Relaxed structures: Sr2Mg2PdPtSi4

Biaxial strain was applied to Sr2Mg2PdPtSi4 in the (100) plane. Positive strain is tensile. Indices refer to the conventional cell of the ordered crystal (C222). On the tetragonal axes of the simpler crystal in which Pt and Pd aren't told apart, (100) is of the type {110}. The atoms and the rest of the lattice relaxed, so that the only stress is the imposed one.

Sr2Mg2PdPtSi4 (C222), relaxed in rVV10 (VASP):
{"group": "C222", "cell": {"a": 6.067, "b": 10.919, "c": 6.06}, "sites": [["Mg", "2a", 0, 0, 0], ["Mg", "2c", 0, 0.5, 0.5], ["Pd", "2d", 0, 0, 0.5], ["Pt", "2b", 0, 0.5, 0], ["Si", "8l", 0.2472, 0.3599, 0.2451], ["Sr", "4k", 0.25, 0.25, 0.7467]]}

Sr2Mg2PdPtSi4 (C222), relaxed in r2SCAN+SOC (our DFT code):
{"group": "C222", "cell": {"a": 6.019, "b": 10.803, "c": 6.012}, "sites": [["Mg", "2a", 0, 0, 0], ["Mg", "2c", 0, 0.5, 0.5], ["Pd", "2b", 0, 0.5, 0], ["Pt", "2d", 0, 0, 0.5], ["Si", "8l", 0.2456, 0.1393, 0.257], ["Sr", "4k", 0.25, 0.25, 0.7543]]}

Sr2Mg2PdPtSi4 (C222), relaxed in OFR2 (VASP):
{"group": "C222", "cell": {"a": 5.975, "b": 10.783, "c": 5.97}, "sites": [["Mg", "2a", 0, 0, 0], ["Mg", "2c", 0, 0.5, 0.5], ["Pd", "2d", 0, 0, 0.5], ["Pt", "2b", 0, 0.5, 0], ["Si", "8l", 0.247, 0.3609, 0.2452], ["Sr", "4k", 0.25, 0.25, 0.7472]]}

Sr2Mg2PdPtSi4 (C222), relaxed in LDA (SIESTA):
{"group": "C222", "cell": {"a": 5.921, "b": 10.711, "c": 5.918}, "sites": [["Mg", "2a", 0, 0, 0], ["Mg", "2c", 0, 0.5, 0.5], ["Pd", "2d", 0, 0, 0.5], ["Pt", "2b", 0, 0.5, 0], ["Si", "8l", 0.2473, 0.3603, 0.2455], ["Sr", "4k", 0.25, 0.25, 0.7472]]}

Sr2Mg2PdPtSi4 (C222), +0.75% biaxial strain in the (100) plane, relaxed in r2SCAN (our DFT code):
{"group": "C222", "cell": {"a": 5.988, "b": 10.891, "c": 6.059}, "sites": [["Mg", "2a", 0, 0, 0], ["Mg", "2c", 0, 0.5, 0.5], ["Pd", "2b", 0, 0.5, 0], ["Pt", "2d", 0, 0, 0.5], ["Si", "8l", 0.2459, 0.1396, 0.2568], ["Sr", "4k", 0.25, 0.25, 0.7541]]}

Sr2Mg2PdPtSi4 (C222), +0.75% biaxial strain in the (100) plane, relaxed in PBEsol (our DFT code):
{"group": "C222", "cell": {"a": 5.925, "b": 10.856, "c": 5.997}, "sites": [["Mg", "2a", 0, 0, 0], ["Mg", "2c", 0, 0.5, 0.5], ["Pd", "2d", 0, 0, 0.5], ["Pt", "2b", 0, 0.5, 0], ["Si", "8l", 0.2468, 0.3602, 0.2447], ["Sr", "4k", 0.25, 0.25, 0.7467]]}

Sr2Mg2PdPtSi4 (C222), +0.75% biaxial strain in the (100) plane, relaxed in rVV10 (VASP):
{"group": "C222", "cell": {"a": 6.033, "b": 11.001, "c": 6.106}, "sites": [["Mg", "2a", 0, 0, 0], ["Mg", "2c", 0, 0.5, 0.5], ["Pd", "2d", 0, 0, 0.5], ["Pt", "2b", 0, 0.5, 0], ["Si", "8l", 0.2472, 0.3597, 0.245], ["Sr", "4k", 0.25, 0.25, 0.7467]]}

Sr2Mg2PdPtSi4 (C222), +0.75% biaxial strain in the (100) plane, relaxed in r2SCAN+SOC (our DFT code):
{"group": "C222", "cell": {"a": 5.987, "b": 10.884, "c": 6.057}, "sites": [["Mg", "2a", 0, 0, 0], ["Mg", "2c", 0, 0.5, 0.5], ["Pd", "2d", 0, 0, 0.5], ["Pt", "2b", 0, 0.5, 0], ["Si", "8l", 0.2456, 0.3606, 0.2428], ["Sr", "4k", 0.25, 0.25, 0.7457]]}

Sr2Mg2PdPtSi4 (C222), +0.75% biaxial strain in the (100) plane, relaxed in LDA (SIESTA):
{"group": "C222", "cell": {"a": 5.889, "b": 10.792, "c": 5.963}, "sites": [["Mg", "2a", 0, 0, 0], ["Mg", "2c", 0, 0.5, 0.5], ["Pd", "2d", 0, 0, 0.5], ["Pt", "2b", 0, 0.5, 0], ["Si", "8l", 0.2472, 0.3601, 0.2454], ["Sr", "4k", 0.25, 0.25, 0.7472]]}

Sr2Mg2PdPtSi4 (C222), +1.5% biaxial strain in the (100) plane, relaxed in r2SCAN (our DFT code):
{"group": "C222", "cell": {"a": 5.959, "b": 10.972, "c": 6.104}, "sites": [["Mg", "2a", 0, 0, 0], ["Mg", "2c", 0, 0.5, 0.5], ["Pd", "2d", 0, 0, 0.5], ["Pt", "2b", 0, 0.5, 0], ["Si", "8l", 0.2459, 0.3603, 0.243], ["Sr", "4k", 0.25, 0.25, 0.7459]]}

Sr2Mg2PdPtSi4 (C222), +1.5% biaxial strain in the (100) plane, relaxed in PBEsol (our DFT code):
{"group": "C222", "cell": {"a": 5.896, "b": 10.937, "c": 6.041}, "sites": [["Mg", "2a", 0, 0, 0], ["Mg", "2c", 0, 0.5, 0.5], ["Pd", "2b", 0, 0.5, 0], ["Pt", "2d", 0, 0, 0.5], ["Si", "8l", 0.2467, 0.1399, 0.2555], ["Sr", "4k", 0.25, 0.25, 0.7533]]}

Sr2Mg2PdPtSi4 (C222), +1.5% biaxial strain in the (100) plane, relaxed in rVV10 (VASP):
{"group": "C222", "cell": {"a": 6.002, "b": 11.083, "c": 6.152}, "sites": [["Mg", "2a", 0, 0, 0], ["Mg", "2c", 0, 0.5, 0.5], ["Pd", "2d", 0, 0, 0.5], ["Pt", "2b", 0, 0.5, 0], ["Si", "8l", 0.2472, 0.3595, 0.2448], ["Sr", "4k", 0.25, 0.25, 0.7467]]}

Sr2Mg2PdPtSi4 (C222), +1.5% biaxial strain in the (100) plane, relaxed in r2SCAN+SOC (our DFT code):
{"group": "C222", "cell": {"a": 5.959, "b": 10.965, "c": 6.102}, "sites": [["Mg", "2a", 0, 0, 0], ["Mg", "2c", 0, 0.5, 0.5], ["Pd", "2d", 0, 0, 0.5], ["Pt", "2b", 0, 0.5, 0], ["Si", "8l", 0.2456, 0.3604, 0.2426], ["Sr", "4k", 0.25, 0.25, 0.7457]]}

Sr2Mg2PdPtSi4 (C222), +1.5% biaxial strain in the (100) plane, relaxed in LDA (SIESTA):
{"group": "C222", "cell": {"a": 5.859, "b": 10.872, "c": 6.007}, "sites": [["Mg", "2a", 0, 0, 0], ["Mg", "2c", 0, 0.5, 0.5], ["Pd", "2d", 0, 0, 0.5], ["Pt", "2b", 0, 0.5, 0], ["Si", "8l", 0.2472, 0.36, 0.2452], ["Sr", "4k", 0.25, 0.25, 0.7472]]}

Sr2Mg2PdPtSi4 (C222), +2.25% biaxial strain in the (100) plane, relaxed in r2SCAN (our DFT code):
{"group": "C222", "cell": {"a": 5.933, "b": 11.053, "c": 6.149}, "sites": [["Mg", "2a", 0, 0, 0], ["Mg", "2c", 0, 0.5, 0.5], ["Pd", "2d", 0, 0, 0.5], ["Pt", "2b", 0, 0.5, 0], ["Si", "8l", 0.2458, 0.3602, 0.2428], ["Sr", "4k", 0.25, 0.25, 0.7459]]}

Sr2Mg2PdPtSi4 (C222), +2.25% biaxial strain in the (100) plane, relaxed in PBEsol (our DFT code):
{"group": "C222", "cell": {"a": 5.87, "b": 11.018, "c": 6.086}, "sites": [["Mg", "2a", 0, 0, 0], ["Mg", "2c", 0, 0.5, 0.5], ["Pd", "2d", 0, 0, 0.5], ["Pt", "2b", 0, 0.5, 0], ["Si", "8l", 0.2467, 0.36, 0.2443], ["Sr", "4k", 0.25, 0.25, 0.7466]]}

Sr2Mg2PdPtSi4 (C222), +2.25% biaxial strain in the (100) plane, relaxed in rVV10 (VASP):
{"group": "C222", "cell": {"a": 5.974, "b": 11.165, "c": 6.197}, "sites": [["Mg", "2a", 0, 0, 0], ["Mg", "2c", 0, 0.5, 0.5], ["Pd", "2d", 0, 0, 0.5], ["Pt", "2b", 0, 0.5, 0], ["Si", "8l", 0.2471, 0.3594, 0.2447], ["Sr", "4k", 0.25, 0.25, 0.7467]]}

Sr2Mg2PdPtSi4 (C222), +2.25% biaxial strain in the (100) plane, relaxed in r2SCAN+SOC (our DFT code):
{"group": "C222", "cell": {"a": 5.932, "b": 11.046, "c": 6.147}, "sites": [["Mg", "2a", 0, 0, 0], ["Mg", "2c", 0, 0.5, 0.5], ["Pd", "2d", 0, 0, 0.5], ["Pt", "2b", 0, 0.5, 0], ["Si", "8l", 0.2455, 0.3604, 0.2424], ["Sr", "4k", 0.25, 0.25, 0.7457]]}

Sr2Mg2PdPtSi4 (C222), +2.25% biaxial strain in the (100) plane, relaxed in OFR2 (VASP):
{"group": "C222", "cell": {"a": 5.886, "b": 11.027, "c": 6.104}, "sites": [["Mg", "2a", 0, 0, 0], ["Mg", "2c", 0, 0.5, 0.5], ["Pd", "2b", 0, 0.5, 0], ["Pt", "2d", 0, 0, 0.5], ["Si", "8l", 0.2468, 0.1394, 0.2555], ["Sr", "4k", 0.25, 0.25, 0.7529]]}

Sr2Mg2PdPtSi4 (C222), +2.25% biaxial strain in the (100) plane, relaxed in HSE06 (our DFT code):
{"group": "C222", "cell": {"a": 5.928, "b": 11.051, "c": 6.142}, "sites": [["Mg", "2a", 0, 0, 0], ["Mg", "2c", 0, 0.5, 0.5], ["Pd", "2d", 0, 0, 0.5], ["Pt", "2b", 0, 0.5, 0], ["Si", "8l", 0.2449, 0.3592, 0.241], ["Sr", "4k", 0.25, 0.25, 0.7446]]}

Sr2Mg2PdPtSi4 (C222), +2.25% biaxial strain in the (100) plane, relaxed in LDA (SIESTA):
{"group": "C222", "cell": {"a": 5.832, "b": 10.953, "c": 6.051}, "sites": [["Mg", "2a", 0, 0, 0], ["Mg", "2c", 0, 0.5, 0.5], ["Pd", "2d", 0, 0, 0.5], ["Pt", "2b", 0, 0.5, 0], ["Si", "8l", 0.2471, 0.3599, 0.245], ["Sr", "4k", 0.25, 0.25, 0.7472]]}

Sr2Mg2PdPtSi4 (C222), +2.25% biaxial strain in the (100) plane, other dimensions held, relaxed in r2SCAN (our DFT code):
{"group": "C222", "cell": {"a": 6.019, "b": 11.053, "c": 6.149}, "sites": [["Mg", "2a", 0, 0, 0], ["Mg", "2c", 0, 0.5, 0.5], ["Pd", "2d", 0, 0, 0.5], ["Pt", "2b", 0, 0.5, 0], ["Si", "8l", 0.2454, 0.3605, 0.2423], ["Sr", "4k", 0.25, 0.25, 0.7456]]}

Sr2Mg2PdPtSi4 (C222), +2.25% biaxial strain in the (100) plane, other dimensions held, relaxed in PBEsol (our DFT code):
{"group": "C222", "cell": {"a": 5.956, "b": 11.018, "c": 6.086}, "sites": [["Mg", "2a", 0, 0, 0], ["Mg", "2c", 0, 0.5, 0.5], ["Pd", "2d", 0, 0, 0.5], ["Pt", "2b", 0, 0.5, 0], ["Si", "8l", 0.2463, 0.3603, 0.2438], ["Sr", "4k", 0.25, 0.25, 0.7465]]}

Sr2Mg2PdPtSi4 (C222), +2.25% biaxial strain in the (100) plane, other dimensions held, relaxed in rVV10 (VASP):
{"group": "C222", "cell": {"a": 6.068, "b": 11.165, "c": 6.197}, "sites": [["Mg", "2a", 0, 0, 0], ["Mg", "2c", 0, 0.5, 0.5], ["Pd", "2b", 0, 0.5, 0], ["Pt", "2d", 0, 0, 0.5], ["Si", "8l", 0.2468, 0.1403, 0.2557], ["Sr", "4k", 0.25, 0.25, 0.7535]]}

Sr2Mg2PdPtSi4 (C222), +2.25% biaxial strain in the (100) plane, other dimensions held, relaxed in r2SCAN+SOC (our DFT code):
{"group": "C222", "cell": {"a": 6.019, "b": 11.046, "c": 6.147}, "sites": [["Mg", "2a", 0, 0, 0], ["Mg", "2c", 0, 0.5, 0.5], ["Pd", "2d", 0, 0, 0.5], ["Pt", "2b", 0, 0.5, 0], ["Si", "8l", 0.2451, 0.3606, 0.2419], ["Sr", "4k", 0.25, 0.25, 0.7455]]}

Sr2Mg2PdPtSi4 (C222), +2.25% biaxial strain in the (100) plane, other dimensions held, relaxed in LDA (SIESTA):
{"group": "C222", "cell": {"a": 5.921, "b": 10.953, "c": 6.051}, "sites": [["Mg", "2a", 0, 0, 0], ["Mg", "2c", 0, 0.5, 0.5], ["Pd", "2d", 0, 0, 0.5], ["Pt", "2b", 0, 0.5, 0], ["Si", "8l", 0.2468, 0.3602, 0.2446], ["Sr", "4k", 0.25, 0.25, 0.747]]}
